Relaxed structures: H4SnN2F2

One point defect at a time was put into H4SnN2F2: F vacancy; Sn vacancy. The perfect cell has 36 atoms. Its lattice was held, and the atoms relaxed.

H4SnN2F2 (C2/m), relaxed in rev-vdW-DF2 (VASP):
{"group": "C2/m", "cell": {"a": 10.725, "b": 3.29, "c": 5.025, "beta": 106.03}, "sites": [["F", "4i", 0.1213, 0, 0.7492], ["H", "4i", 0.1107, 0.5, 0.4374], ["H", "4i", 0.2053, 0.5, 0.2228], ["N", "4i", 0.1099, 0.5, 0.232], ["Sn", "2a", 0, 0, 0]]}

A neutral F vacancy in H4SnN2F2 (C2/m), 36-atom cell, spin-polarized, relaxed in rev-vdW-DF2 (VASP):
35
Lattice="-1.3831 3.2898 4.8308 -1.3831 -3.2898 4.8308 10.7252 0 -0.0105" pbc="T T T"
Sn 10.668 0 0.067
N 6.228 0 1.133
H 7.266 0 1.109
F 9.035 0 1.283
H 5.936 0 2.121
H 3.341 0 2.734
F 5.6 -1.645 3.589
F 5.6 1.645 3.589
N 8.48 -1.733 3.65
H 7.452 -1.641 3.729
N 3.095 0 3.735
H 7.452 1.641 3.729
N 8.48 1.733 3.65
H 2.068 0 3.814
Sn -1.199 0 4.588
Sn 3.992 -1.651 4.844
Sn 3.992 1.651 4.844
H 5.93 0 5.816
F 7.854 0 5.819
N 4.897 0 5.918
N -0.537 -1.661 5.985
H 0.493 -1.73 6.028
N -0.537 1.661 5.985
H 0.493 1.73 6.028
F 2.349 -1.631 6.061
F 2.349 1.631 6.061
H -0.897 -1.442 6.925
H 4.664 0 6.922
H -0.897 1.442 6.925
H 7.337 -1.415 7.49
H 7.337 1.415 7.49
H 2.002 0 7.568
F -1.134 0 8.524
H 0.695 0 8.619
N 1.731 0 8.562

A neutral Sn vacancy in H4SnN2F2 (C2/m), 36-atom cell, spin-polarized, relaxed in rev-vdW-DF2 (VASP) (doubtful: the cell, or its vacuum, may be too small for this result):
35
Lattice="-1.3831 3.2898 4.8308 -1.3831 -3.2898 4.8308 10.7252 0 -0.0105" pbc="T T T"
N 6.176 0.016 1.147
H 7.214 0.083 1.206
H -0.04 0.992 1.629
F 8.89 0.261 1.867
H 0.5 -1.359 2.076
H 5.831 0.012 2.117
H 3.392 -0.005 2.717
H 7.305 -1.422 3.463
N 8.342 -1.331 3.475
H 7.672 1.849 3.505
F 5.582 -1.653 3.629
F 5.689 1.656 3.642
F 0.301 -0.168 3.748
N 3.125 0.011 3.711
N 8.677 1.666 3.651
H 2.091 0.039 3.774
Sn 3.915 -1.655 4.841
Sn 9.329 0.012 4.831
Sn 4.019 1.647 4.827
H 5.844 -0.045 5.894
F 7.632 0.191 5.925
F 2.243 -1.663 6.024
N -0.75 -1.645 6.02
N 4.81 -0.018 5.956
F 2.354 1.643 6.042
H 0.255 -1.834 6.166
N -0.409 1.351 6.198
H 0.628 1.436 6.213
H 4.543 -0.002 6.951
H 2.101 -0.02 7.552
H 7.434 1.382 7.597
F -0.959 -0.24 7.804
H 7.965 -0.971 8.04
H 0.718 -0.088 8.464
N 1.756 -0.024 8.523
